Relaxed structures from a DFT study of interstitial Na in ZnO (P63mc)

They can include metastable forms and reference structures, such as a clean host or a free molecule. Learned potentials proposed many of the starting structures, and made any amorphous part.

A periodic cell (NaO36Zn36, charge +1), relaxed in r2SCAN:
73
Lattice="9.7064 0 0 4.8532 8.406 0 0 0 10.4233" pbc="T T T"
Zn 8.078 4.662 0.018
Zn 11.35 4.662 0.017
Zn 9.715 7.497 0.017
Na 0.004 0.001 0.923
O 9.71 1.865 1.946
O 6.471 7.473 1.946
O 12.949 7.472 1.944
O 3.248 1.873 1.968
O 6.463 1.872 1.967
O 4.856 4.657 1.967
O 8.092 4.669 1.979
O 11.326 4.67 1.979
O 9.709 7.47 1.979
Zn 4.855 0.936 2.609
Zn 3.24 3.732 2.609
Zn 6.47 3.731 2.609
Zn 9.708 3.724 2.609
Zn 8.082 6.541 2.607
Zn 11.337 6.543 2.606
Zn 1.688 0.97 2.686
Zn 8.024 0.971 2.685
Zn 4.855 6.458 2.686
O 1.625 0.937 4.625
O 8.095 0.936 4.624
O 4.86 0.954 4.579
O 3.256 3.731 4.579
O 6.465 3.729 4.579
O 9.713 3.724 4.578
O 4.86 6.538 4.625
O 8.082 6.548 4.576
O 11.343 6.548 4.576
Zn 3.254 1.878 5.246
Zn 6.469 1.876 5.247
Zn 9.714 1.873 5.25
Zn 4.862 4.659 5.245
Zn 8.087 4.669 5.166
Zn 11.341 4.669 5.165
Zn 6.48 7.474 5.249
Zn 9.714 7.485 5.164
Zn 12.947 7.474 5.25
O 8.07 4.656 7.138
O 11.344 4.656 7.137
O 9.706 7.492 7.136
O 3.227 1.861 7.218
O 6.481 1.86 7.219
O 9.707 1.865 7.228
O 4.854 4.676 7.218
O 6.472 7.47 7.227
O 12.943 7.469 7.229
Zn 9.706 3.769 7.724
Zn 8.12 6.516 7.726
Zn 11.292 6.516 7.724
Zn 4.853 0.927 7.818
Zn 3.232 3.734 7.818
Zn 6.473 3.733 7.819
Zn 4.854 6.537 7.848
Zn 1.616 0.929 7.851
Zn 8.092 0.929 7.852
O 9.712 3.867 9.705
O 8.208 6.474 9.706
O 11.219 6.475 9.705
O 4.859 0.939 9.796
O 3.244 3.736 9.797
O 6.477 3.736 9.798
O 1.574 0.906 9.856
O 8.146 0.905 9.856
O 4.861 6.596 9.854
Zn 9.714 2.101 10.298
Zn 6.676 7.357 10.298
Zn 12.754 7.353 10.293
Zn 3.231 1.863 10.418
Zn 6.49 1.863 10.418
Zn 4.861 4.681 10.418

A periodic cell (NaO36Zn36, charge +1), relaxed in r2SCAN:
73
Lattice="9.7064 0 0 4.8532 8.406 0 0 0 10.4233" pbc="T T T"
Zn 6.518 1.86 0.005
Zn 4.873 4.71 0.004
Zn 11.372 4.698 0.023
Zn 9.758 7.493 0.023
Na 14.356 8.285 0.901
O 9.678 1.829 1.934
O 6.426 7.461 1.934
O 3.241 1.867 1.953
O 6.476 1.865 1.975
O 4.858 4.669 1.975
O 8.092 4.667 1.959
O 11.315 4.665 1.98
O 9.7 7.459 1.98
O 12.951 7.473 2.207
Zn 4.851 0.933 2.585
Zn 1.656 0.951 2.621
Zn 3.238 3.728 2.585
Zn 6.473 3.732 2.586
Zn 9.697 3.705 2.579
Zn 8.061 6.537 2.578
Zn 11.333 6.539 2.623
Zn 8.006 0.948 2.763
Zn 4.828 6.452 2.763
O 9.704 3.725 4.549
O 8.08 6.537 4.548
O 1.632 0.94 4.575
O 4.852 0.955 4.557
O 3.256 3.721 4.557
O 6.476 3.735 4.559
O 11.324 6.536 4.63
O 8.092 0.947 4.717
O 4.87 6.529 4.717
Zn 11.336 4.643 5.139
Zn 9.69 7.492 5.139
Zn 3.246 1.872 5.23
Zn 6.439 1.893 5.226
Zn 9.745 1.885 5.218
Zn 4.863 4.625 5.227
Zn 8.092 4.669 5.167
Zn 6.507 7.493 5.217
Zn 12.934 7.463 5.258
O 11.353 4.622 7.116
O 8.083 4.661 7.144
O 9.684 7.512 7.115
O 3.239 1.865 7.203
O 6.454 1.883 7.199
O 9.755 1.885 7.195
O 4.864 4.638 7.199
O 6.516 7.497 7.195
O 12.943 7.466 7.319
Zn 11.215 6.47 7.638
Zn 8.104 1.027 7.731
Zn 4.949 6.495 7.73
Zn 4.852 0.933 7.825
Zn 3.239 3.728 7.826
Zn 6.487 3.737 7.838
Zn 9.715 3.767 7.75
Zn 8.125 6.52 7.751
Zn 1.635 0.938 7.856
Zn 12.846 7.414 9.608
O 9.738 3.855 9.722
O 8.21 6.498 9.722
O 11.235 6.482 9.66
O 4.885 0.939 9.799
O 8.163 0.955 9.768
O 6.484 3.74 9.809
O 3.26 3.753 9.799
O 4.912 6.586 9.767
O 1.598 0.918 9.851
Zn 9.756 2.08 10.337
Zn 6.682 7.402 10.337
Zn 3.261 1.878 10.407
Zn 8.096 4.669 10.422

A periodic cell (NaO70Zn70, charge +1), relaxed in r2SCAN:
141
Lattice="9.7064 5.604 -5.2116 3.2355 11.208 5.2116 11.3242 -2.802 5.2116" pbc="T T T"
Na 9.709 5.606 -4.332
O 8.087 4.669 -3.282
O 11.329 4.672 -3.28
O 9.71 7.476 -3.281
Zn 6.47 3.736 -2.623
Zn 9.708 3.658 -2.555
Zn 8.022 6.579 -2.555
Zn 11.397 6.58 -2.549
O 6.47 3.735 -0.651
O 1.565 0.903 -0.589
O 9.708 3.743 -0.618
O 16.189 3.731 -0.639
O 12.946 3.754 -0.648
O 8.097 6.536 -0.618
O 11.334 6.544 -0.611
O 14.563 6.542 -0.643
O 9.724 9.335 -0.647
O 12.947 9.341 -0.644
O 11.326 12.154 -0.639
Zn 3.221 1.859 -0.014
Zn 6.459 1.869 -0.018
Zn 9.686 1.86 -0.011
Zn 12.926 1.886 -0.029
Zn 4.849 4.659 -0.018
Zn 8.076 4.663 0.005
Zn 11.334 4.673 0.009
Zn 14.571 4.68 -0.013
Zn 17.804 4.665 -0.007
Zn 6.455 7.458 -0.011
Zn 9.714 7.479 0.009
Zn 12.965 7.485 0.011
Zn 16.178 7.471 -0.005
Zn 8.097 10.251 -0.028
Zn 11.338 10.278 -0.013
Zn 14.559 10.275 -0.005
Zn 12.942 13.086 -0.007
O 12.963 1.893 1.946
O 8.121 10.281 1.947
O 4.857 -0.93 1.962
O 3.256 1.88 1.961
O 6.474 1.869 1.959
O 9.685 1.883 1.957
O 16.176 1.866 1.96
O 1.622 4.672 1.962
O 4.855 4.673 1.959
O 8.081 4.667 1.969
O 11.325 4.676 1.979
O 14.564 4.687 1.961
O 17.773 4.678 1.969
O 6.473 7.448 1.957
O 9.712 7.471 1.979
O 12.949 7.477 1.982
O 16.175 7.476 1.971
O 19.41 7.458 1.967
O 11.34 10.271 1.96
O 14.562 10.271 1.97
O 17.785 10.269 1.969
O 9.704 13.077 1.96
O 12.938 13.054 1.969
O 16.164 13.081 1.967
Zn 11.328 0.991 2.524
Zn 6.522 9.316 2.525
Zn 4.869 0.935 2.595
Zn 8.084 0.937 2.598
Zn 14.557 0.934 2.589
Zn 3.244 3.749 2.595
Zn 6.466 3.733 2.596
Zn 9.703 3.746 2.592
Zn 16.157 3.732 2.594
Zn 12.954 3.754 2.592
Zn 4.854 6.533 2.597
Zn 8.095 6.53 2.592
Zn 11.334 6.544 2.61
Zn 14.564 6.545 2.614
Zn 17.783 6.549 2.603
Zn 21.036 6.541 2.592
Zn 9.728 9.342 2.592
Zn 12.95 9.341 2.614
Zn 16.172 9.337 2.61
Zn 19.4 9.332 2.588
Zn 8.087 12.141 2.589
Zn 11.31 12.127 2.594
Zn 14.563 12.127 2.603
Zn 17.781 12.135 2.589
Zn 16.183 14.948 2.592
O 11.33 1.109 4.51
O 6.625 9.257 4.511
O 20.881 12.055 4.505
O 9.756 -1.895 4.629
O 8.094 0.925 4.577
O 14.55 0.921 4.568
O 6.463 3.731 4.571
O 16.169 3.724 4.57
O 9.698 3.762 4.565
O 12.969 3.779 4.567
O 4.848 6.547 4.577
O 8.107 6.517 4.565
O 11.34 6.547 4.59
O 17.79 6.523 4.583
O 14.572 6.556 4.595
O 9.757 9.342 4.567
O 12.963 9.342 4.594
O 16.171 9.336 4.59
O 19.381 9.31 4.563
O 3.237 9.396 4.628
O 8.073 12.14 4.567
O 11.31 12.14 4.569
O 14.545 12.145 4.583
O 17.753 12.129 4.564
Zn 11.326 -0.679 5.072
Zn 5.074 10.147 5.073
Zn 22.431 12.949 5.07
Zn 9.665 1.92 5.208
Zn 12.991 1.934 5.204
Zn 8.076 4.662 5.205
Zn 11.327 4.67 5.181
Zn 14.581 4.694 5.219
Zn 6.496 7.41 5.209
Zn 9.708 7.474 5.181
Zn 12.953 7.478 5.227
Zn 16.189 7.478 5.227
Zn 20.996 10.205 5.2
Zn 8.17 10.283 5.204
Zn 11.356 10.28 5.219
Zn 14.57 10.28 5.227
Zn 17.787 10.269 5.208
Zn 19.337 13.08 5.201
O 11.316 4.64 7.159
O 14.562 4.683 7.2
O 9.676 7.48 7.159
O 12.93 7.466 7.222
O 16.193 7.465 7.221
O 11.336 10.271 7.201
O 14.561 10.292 7.221
O 17.785 10.269 7.191
Zn 11.276 6.51 7.728
Zn 12.94 3.739 7.804
Zn 14.561 6.541 7.833
Zn 9.708 9.337 7.804
Zn 12.945 9.34 7.834
Zn 16.177 9.34 7.829

A periodic cell (NaO36Zn36, charge +1), relaxed in HSE06:
73
Lattice="9.7064 0 0 4.8532 8.406 0 0 0 10.4233" pbc="T T T"
Zn 8.084 4.665 0.011
Zn 11.342 4.665 0.011
Zn 9.713 7.487 0.011
Na 0.004 0.001 0.911
O 3.247 1.872 1.973
O 6.466 1.871 1.973
O 9.71 1.873 1.953
O 4.857 4.659 1.973
O 8.091 4.668 1.975
O 11.328 4.669 1.975
O 6.479 7.47 1.953
O 9.71 7.472 1.976
O 12.942 7.468 1.951
Zn 4.856 0.938 2.61
Zn 3.242 3.732 2.609
Zn 6.469 3.731 2.609
Zn 9.709 3.733 2.612
Zn 8.09 6.537 2.611
Zn 11.329 6.538 2.611
Zn 1.686 0.97 2.682
Zn 8.026 0.969 2.682
Zn 4.855 6.461 2.682
O 1.625 0.936 4.62
O 8.093 0.936 4.62
O 4.859 0.95 4.58
O 3.254 3.731 4.58
O 6.465 3.731 4.58
O 9.713 3.726 4.58
O 4.859 6.537 4.62
O 8.084 6.546 4.58
O 11.341 6.546 4.579
Zn 3.253 1.877 5.242
Zn 6.467 1.876 5.242
Zn 9.713 1.873 5.245
Zn 4.86 4.659 5.242
Zn 8.086 4.668 5.17
Zn 11.34 4.668 5.17
Zn 6.48 7.473 5.245
Zn 9.713 7.485 5.17
Zn 12.947 7.473 5.246
O 8.075 4.659 7.143
O 11.341 4.659 7.142
O 9.708 7.487 7.142
O 3.234 1.864 7.216
O 6.477 1.863 7.216
O 9.709 1.868 7.226
O 4.855 4.672 7.216
O 6.475 7.469 7.226
O 12.942 7.468 7.227
Zn 9.708 3.769 7.733
Zn 8.121 6.517 7.734
Zn 11.293 6.517 7.734
Zn 1.62 0.932 7.836
Zn 4.855 0.926 7.818
Zn 8.09 0.932 7.837
Zn 3.232 3.736 7.818
Zn 6.477 3.736 7.818
Zn 4.856 6.534 7.835
O 9.711 3.84 9.718
O 8.183 6.487 9.719
O 11.241 6.487 9.719
O 1.589 0.915 9.842
O 4.859 0.931 9.799
O 8.13 0.913 9.842
O 3.238 3.739 9.8
O 6.481 3.738 9.8
O 4.859 6.579 9.841
Zn 9.713 2.075 10.3
Zn 6.654 7.37 10.3
Zn 12.772 7.368 10.296
Zn 3.241 1.869 10.422
Zn 6.48 1.867 10.421
Zn 4.86 4.672 10.422

A periodic cell (NaO36Zn36, net moment 1 μB), relaxed in HSE06:
73
Lattice="9.7064 0 0 4.8532 8.406 0 0 0 10.4233" pbc="T T T"
Zn 3.237 1.867 -0.001
Zn 4.859 4.674 -0.001
Zn 8.082 4.664 0.012
Zn 11.341 4.663 0.012
Zn 9.712 7.488 0.013
Na 0.004 0 0.912
O 3.249 1.873 1.974
O 6.467 1.873 1.974
O 9.711 1.871 1.951
O 4.858 4.659 1.974
O 8.092 4.669 1.977
O 11.329 4.669 1.977
O 6.479 7.471 1.952
O 9.711 7.473 1.977
O 12.943 7.47 1.951
Zn 4.857 0.938 2.609
Zn 3.243 3.733 2.609
Zn 6.471 3.733 2.609
Zn 9.71 3.732 2.61
Zn 8.09 6.538 2.61
Zn 11.33 6.539 2.61
Zn 1.687 0.97 2.683
Zn 8.027 0.97 2.683
Zn 4.856 6.463 2.683
O 1.625 0.936 4.623
O 4.858 0.95 4.581
O 8.091 0.935 4.623
O 3.253 3.729 4.58
O 6.463 3.729 4.581
O 9.711 3.724 4.579
O 4.858 6.535 4.623
O 8.083 6.545 4.579
O 11.34 6.545 4.579
Zn 3.252 1.876 5.243
Zn 6.466 1.876 5.244
Zn 9.713 1.871 5.245
Zn 4.859 4.658 5.244
Zn 8.086 4.667 5.168
Zn 11.339 4.667 5.168
Zn 6.479 7.473 5.245
Zn 9.712 7.484 5.168
Zn 12.946 7.472 5.246
O 8.075 4.66 7.139
O 11.343 4.66 7.139
O 9.709 7.489 7.139
O 3.235 1.865 7.217
O 6.479 1.864 7.217
O 9.71 1.868 7.225
O 4.857 4.673 7.217
O 6.476 7.47 7.225
O 12.944 7.47 7.227
Zn 9.708 3.77 7.731
Zn 8.122 6.518 7.732
Zn 11.294 6.518 7.732
Zn 1.621 0.933 7.84
Zn 4.855 0.927 7.819
Zn 8.091 0.932 7.841
Zn 3.233 3.737 7.819
Zn 6.478 3.736 7.82
Zn 4.856 6.535 7.838
O 9.71 3.847 9.712
O 8.19 6.482 9.714
O 11.232 6.483 9.714
O 1.585 0.912 9.844
O 4.858 0.932 9.799
O 8.132 0.91 9.845
O 3.238 3.737 9.8
O 6.478 3.737 9.8
O 4.858 6.582 9.844
Zn 9.712 2.08 10.299
Zn 6.66 7.366 10.3
Zn 12.765 7.364 10.296
Zn 6.481 1.865 10.422

A periodic cell (NaO36Zn36, charge +1), relaxed in DD-RSH-CAM:
73
Lattice="9.7064 0 0 4.8532 8.406 0 0 0 10.4233" pbc="T T T"
Zn 3.237 1.866 -0.001
Zn 6.481 1.866 -0.001
Zn 4.859 4.675 -0.001
Zn 8.085 4.665 0.006
Zn 11.339 4.665 0.006
Zn 9.712 7.484 0.006
Na 0.003 0 0.918
O 9.71 1.862 1.949
O 6.47 7.474 1.949
O 12.951 7.474 1.948
O 3.247 1.872 1.976
O 6.467 1.872 1.976
O 4.857 4.66 1.976
O 8.092 4.669 1.975
O 11.328 4.669 1.975
O 9.71 7.471 1.975
Zn 4.856 0.936 2.608
Zn 3.241 3.733 2.608
Zn 6.471 3.733 2.608
Zn 9.709 3.731 2.607
Zn 8.088 6.539 2.606
Zn 11.331 6.539 2.606
Zn 1.685 0.969 2.681
Zn 8.028 0.969 2.681
Zn 4.856 6.464 2.681
O 1.626 0.936 4.622
O 4.859 0.946 4.582
O 8.092 0.936 4.622
O 3.251 3.732 4.582
O 6.467 3.731 4.582
O 9.712 3.726 4.577
O 4.859 6.536 4.623
O 8.085 6.545 4.577
O 11.34 6.545 4.577
Zn 3.253 1.876 5.239
Zn 6.465 1.876 5.239
Zn 9.713 1.873 5.242
Zn 4.859 4.657 5.239
Zn 8.088 4.667 5.174
Zn 11.337 4.668 5.174
Zn 6.481 7.472 5.242
Zn 9.713 7.482 5.174
Zn 12.945 7.471 5.242
O 8.078 4.661 7.148
O 11.34 4.661 7.148
O 9.709 7.486 7.148
O 3.235 1.864 7.215
O 6.478 1.864 7.216
O 9.71 1.868 7.225
O 4.856 4.673 7.216
O 6.475 7.47 7.225
O 12.944 7.47 7.226
Zn 9.709 3.768 7.738
Zn 8.12 6.519 7.739
Zn 11.297 6.519 7.739
Zn 1.622 0.933 7.832
Zn 4.856 0.928 7.818
Zn 8.09 0.933 7.833
Zn 3.234 3.736 7.818
Zn 6.477 3.736 7.818
Zn 4.856 6.534 7.831
O 9.711 3.84 9.723
O 8.183 6.487 9.723
O 11.24 6.487 9.723
O 1.581 0.91 9.844
O 4.859 0.933 9.802
O 8.137 0.909 9.844
O 3.239 3.737 9.802
O 6.478 3.737 9.803
O 4.858 6.587 9.843
Zn 9.713 2.07 10.299
Zn 6.65 7.372 10.299
Zn 12.775 7.371 10.295

A periodic cell (NaO36Zn36, net moment 1 μB), relaxed in DD-RSH-CAM:
73
Lattice="9.7064 0 0 4.8532 8.406 0 0 0 10.4233" pbc="T T T"
Zn 3.236 1.865 0
Zn 6.481 1.865 0
Zn 4.858 4.676 0
Zn 8.084 4.665 0.007
Zn 11.338 4.665 0.006
Zn 9.711 7.484 0.007
Na 0.004 0 0.916
O 9.711 1.862 1.948
O 6.471 7.475 1.948
O 12.952 7.475 1.948
O 3.249 1.873 1.976
O 6.467 1.873 1.977
O 4.858 4.66 1.977
O 8.094 4.67 1.976
O 11.329 4.67 1.976
O 9.711 7.472 1.976
Zn 4.857 0.937 2.608
Zn 3.242 3.734 2.608
Zn 6.472 3.734 2.608
Zn 9.71 3.73 2.606
Zn 8.088 6.54 2.606
Zn 11.332 6.54 2.606
Zn 1.685 0.97 2.681
Zn 8.03 0.969 2.682
Zn 4.857 6.465 2.682
O 1.625 0.935 4.624
O 4.858 0.946 4.582
O 8.09 0.935 4.624
O 3.25 3.73 4.582
O 6.465 3.73 4.582
O 9.711 3.724 4.577
O 4.858 6.535 4.625
O 8.083 6.544 4.577
O 11.339 6.544 4.577
Zn 3.252 1.875 5.24
Zn 6.465 1.875 5.241
Zn 9.712 1.871 5.242
Zn 4.859 4.657 5.241
Zn 8.086 4.667 5.172
Zn 11.337 4.667 5.172
Zn 6.479 7.471 5.242
Zn 9.712 7.481 5.171
Zn 12.944 7.471 5.243
O 8.078 4.661 7.145
O 11.342 4.661 7.144
O 9.71 7.488 7.144
O 3.236 1.865 7.216
O 6.479 1.865 7.217
O 9.711 1.869 7.225
O 4.857 4.674 7.217
O 6.476 7.471 7.225
O 12.945 7.47 7.226
Zn 9.71 3.769 7.736
Zn 8.122 6.52 7.737
Zn 11.297 6.52 7.737
Zn 1.622 0.933 7.835
Zn 4.856 0.928 7.819
Zn 8.092 0.933 7.835
Zn 3.235 3.737 7.819
Zn 6.478 3.737 7.819
Zn 4.857 6.536 7.835
O 9.71 3.844 9.718
O 8.186 6.484 9.719
O 11.235 6.484 9.719
O 1.579 0.909 9.845
O 4.857 0.932 9.802
O 8.137 0.908 9.845
O 3.238 3.737 9.802
O 6.477 3.736 9.803
O 4.857 6.588 9.845
Zn 9.712 2.073 10.298
Zn 6.653 7.37 10.299
Zn 12.77 7.369 10.296
